Relaxed structures: VPd3

The amount of Mo in VPd3 was varied, by putting it in place of one V atom in cells of 32 and 20 atoms. In each cell the atoms and the lattice relaxed.

VPd3 (I4/mmm), spin-polarized, relaxed in HSE06:
{"group": "I4/mmm", "cell": {"a": 3.891, "c": 7.689}, "sites": [["Pd", "2b", 0, 0, 0.5], ["Pd", "4d", 0, 0.5, 0.25], ["V", "2a", 0, 0, 0]]}

VPd3 (I4/mmm), spin-polarized, relaxed in HSEsol:
{"group": "I4/mmm", "cell": {"a": 3.838, "c": 7.638}, "sites": [["Pd", "2b", 0, 0, 0.5], ["Pd", "4d", 0, 0.5, 0.25], ["V", "2a", 0, 0, 0]]}

Mo substituting for V in VPd3 (I4/mmm), 12.5% Mo, spin-polarized, relaxed in r2SCAN:
{"group": "P4/mmm", "cell": {"a": 7.706, "c": 7.827}, "sites": [["Mo", "1a", 0, 0, 0], ["Pd", "1b", 0, 0, 0.5], ["Pd", "1d", 0.5, 0.5, 0.5], ["Pd", "2e", 0, 0.5, 0.5], ["Pd", "4j", 0.2488, 0.2488, 0], ["Pd", "8s", 0, 0.2505, 0.2499], ["Pd", "8t", 0.2499, 0.5, 0.2495], ["V", "1c", 0.5, 0.5, 0], ["V", "2f", 0, 0.5, 0], ["V", "4k", 0.2506, 0.2506, 0.5]]}

Mo substituting for V in VPd3 (I4/mmm), 12.5% Mo, spin-polarized, relaxed in PBEsol (doubtful):
{"group": "P4/mmm", "cell": {"a": 7.636, "c": 7.741}, "sites": [["Mo", "1a", 0, 0, 0], ["Pd", "1b", 0, 0, 0.5], ["Pd", "1d", 0.5, 0.5, 0.5], ["Pd", "2e", 0, 0.5, 0.5], ["Pd", "4j", 0.25, 0.25, 0], ["Pd", "8s", 0, 0.2507, 0.2516], ["Pd", "8t", 0.25, 0.5, 0.251], ["V", "1c", 0.5, 0.5, 0], ["V", "2f", 0, 0.5, 0], ["V", "4k", 0.2506, 0.2506, 0.5]]}

Mo substituting for V in VPd3 (I4/mmm), 20% Mo, spin-polarized, relaxed in r2SCAN:
{"group": "I4/m", "cell": {"a": 8.629, "c": 7.822}, "sites": [["Mo", "2a", 0, 0, 0], ["Pd", "2b", 0, 0, 0.5], ["Pd", "4d", 0, 0.5, 0.25], ["Pd", "8h", 0.0993, 0.7012, 0], ["Pd", "16i", 0.1001, 0.2004, 0.2504], ["V", "8h", 0.1022, 0.7007, 0.5]]}

Mo substituting for V in VPd3 (I4/mmm), 20% Mo, spin-polarized, relaxed in PBEsol:
{"group": "I4/m", "cell": {"a": 8.539, "c": 7.753}, "sites": [["Mo", "2a", 0, 0, 0], ["Pd", "2b", 0, 0, 0.5], ["Pd", "4d", 0, 0.5, 0.25], ["Pd", "8h", 0.0996, 0.6999, 0], ["Pd", "16i", 0.1002, 0.2004, 0.2513], ["V", "8h", 0.1004, 0.7, 0.5]]}
